Relaxed structures: NbRu3Ge2

Films of NbRu3Ge2 with (101) faces were cut to different thicknesses. Each has the bulk's composition, and bare surfaces. Indices refer to the conventional cell of the ordered crystal (P4/mmm). The in-plane lattice was held at the bulk's, and all atoms relaxed.

NbRu3Ge2 (P4/mmm), relaxed in r2SCAN+SOC:
{"group": "P4/mmm", "cell": {"a": 3.005, "c": 9.493}, "sites": [["Ge", "2g", 0, 0, 0.3383], ["Nb", "1a", 0, 0, 0], ["Ru", "1d", 0.5, 0.5, 0.5], ["Ru", "2h", 0.5, 0.5, 0.1873]]}

The (101) surface of NbRu3Ge2 (P4/mmm), 5.7 Å film, relaxed in r2SCAN:
12
Lattice="9.9554 0 0 0 3.0051 0 0 0 17.785" pbc="T T F"
Ru 0.946 1.503 6.563
Ge 6.11 0 6.696
Nb 9.031 0 7.309
Ru 4.419 1.503 7.748
Ge 2.251 0 8.089
Ru 7.173 1.503 8.516
Ru 0.064 1.503 9.269
Ge 4.985 0 9.696
Ru 2.817 1.503 10.037
Nb 8.161 0 10.476
Ge 1.127 0 11.089
Ru 6.291 1.503 11.222

The (101) surface of NbRu3Ge2 (P4/mmm), 5.7 Å film, relaxed in PBEsol:
12
Lattice="9.9153 0 0 0 2.9916 0 0 0 17.785" pbc="T T F"
Ru 0.936 1.496 6.575
Ge 6.106 0 6.694
Nb 8.971 0 7.311
Ru 4.414 1.496 7.754
Ge 2.26 0 8.073
Ru 7.137 1.496 8.537
Ru 0.07 1.496 9.248
Ge 4.948 0 9.712
Ru 2.793 1.496 10.031
Nb 8.151 0 10.474
Ge 1.101 0 11.091
Ru 6.272 1.496 11.21

The (101) surface of NbRu3Ge2 (P4/mmm), 8.6 Å film, relaxed in r2SCAN:
18
Lattice="9.9554 0 0 0 3.0051 0 0 0 20.6373" pbc="T T F"
Ge 6.173 0 6.515
Ru 1.141 1.503 6.732
Nb 9.185 0 7.246
Ru 4.453 1.503 7.653
Ge 2.448 0 8.272
Ru 7.248 1.503 8.385
Ru 0.201 1.503 9.358
Ge 5.21 0 9.457
Nb 8.143 0 10.319
Ru 3.165 1.503 10.319
Ge 1.121 0 11.181
Ru 6.129 1.503 11.28
Ru 9.038 1.503 12.252
Ge 3.883 0 12.365
Ru 1.877 1.503 12.984
Nb 7.101 0 13.391
Ru 5.189 1.503 13.905
Ge 0.157 0 14.122

The (101) surface of NbRu3Ge2 (P4/mmm), 8.6 Å film, relaxed in PBEsol:
18
Lattice="9.9153 0 0 0 2.9916 0 0 0 20.6373" pbc="T T F"
Ge 6.16 0 6.519
Ru 1.119 1.496 6.744
Nb 9.119 0 7.252
Ru 4.436 1.496 7.657
Ge 2.427 0 8.278
Ru 7.203 1.496 8.409
Ru 0.201 1.496 9.345
Ge 5.185 0 9.47
Nb 8.11 0 10.319
Ru 3.152 1.496 10.319
Ge 1.12 0 11.167
Ru 6.104 1.496 11.292
Ru 9.017 1.496 12.228
Ge 3.878 0 12.36
Ru 1.869 1.496 12.98
Nb 7.101 0 13.385
Ru 5.186 1.496 13.894
Ge 0.145 0 14.119

The (101) surface of NbRu3Ge2 (P4/mmm), 11.4 Å film, relaxed in r2SCAN:
24
Lattice="9.9554 0 0 0 3.0051 0 0 0 23.4897" pbc="T T F"
Ge 6.324 0 6.438
Ru 1.224 1.503 6.746
Nb 9.248 0 7.203
Ru 4.553 1.503 7.61
Ge 2.558 0 8.251
Ru 7.342 1.503 8.4
Ge 5.347 0 9.357
Ru 0.303 1.503 9.373
Nb 8.3 0 10.257
Ru 3.2 1.503 10.327
Ge 1.284 0 11.237
Ru 6.141 1.503 11.242
Ru 9.238 1.503 12.248
Ge 4.14 0 12.253
Nb 7.08 0 13.233
Ru 2.224 1.503 13.163
Ge 0.077 0 14.132
Ru 5.121 1.503 14.116
Ru 8.037 1.503 15.09
Ge 2.866 0 15.238
Ru 0.871 1.503 15.879
Nb 6.132 0 16.287
Ru 4.2 1.503 16.744
Ge 9.055 0 17.052

The (101) surface of NbRu3Ge2 (P4/mmm), 11.4 Å film, relaxed in PBEsol:
24
Lattice="9.9153 0 0 0 2.9916 0 0 0 23.4897" pbc="T T F"
Ge 6.266 0 6.474
Ru 1.155 1.496 6.753
Nb 9.146 0 7.228
Ru 4.485 1.496 7.613
Ge 2.486 0 8.257
Ru 7.251 1.496 8.444
Ge 5.256 0 9.384
Ru 0.288 1.496 9.363
Nb 8.248 0 10.27
Ru 3.179 1.496 10.324
Ge 1.273 0 11.226
Ru 6.087 1.496 11.259
Ru 9.231 1.496 12.231
Ge 4.13 0 12.264
Nb 7.07 0 13.219
Ru 2.223 1.496 13.166
Ge 0.146 0 14.105
Ru 5.114 1.496 14.127
Ru 8.067 1.496 15.046
Ge 2.916 0 15.233
Ru 0.917 1.496 15.876
Nb 6.171 0 16.262
Ru 4.247 1.496 16.737
Ge 9.052 0 17.016

The (101) surface of NbRu3Ge2 (P4/mmm), 11.4 Å film, relaxed in r2SCAN+SOC:
24
Lattice="9.9587 0 0 0 3.0055 0 0 0 23.4897" pbc="T T F"
Ge 6.324 0 6.439
Ru 1.224 1.503 6.746
Nb 9.252 0 7.205
Ru 4.553 1.503 7.61
Ge 2.558 0 8.252
Ru 7.344 1.503 8.4
Ge 5.349 0 9.356
Ru 0.302 1.503 9.374
Nb 8.301 0 10.259
Ru 3.201 1.503 10.329
Ge 1.285 0 11.239
Ru 6.141 1.503 11.241
Ru 9.243 1.503 12.249
Ge 4.14 0 12.251
Nb 7.083 0 13.231
Ru 2.225 1.503 13.161
Ge 0.077 0 14.134
Ru 5.124 1.503 14.115
Ru 8.041 1.503 15.09
Ge 2.868 0 15.237
Ru 0.873 1.503 15.879
Nb 6.133 0 16.284
Ru 4.201 1.503 16.744
Ge 9.06 0 17.051
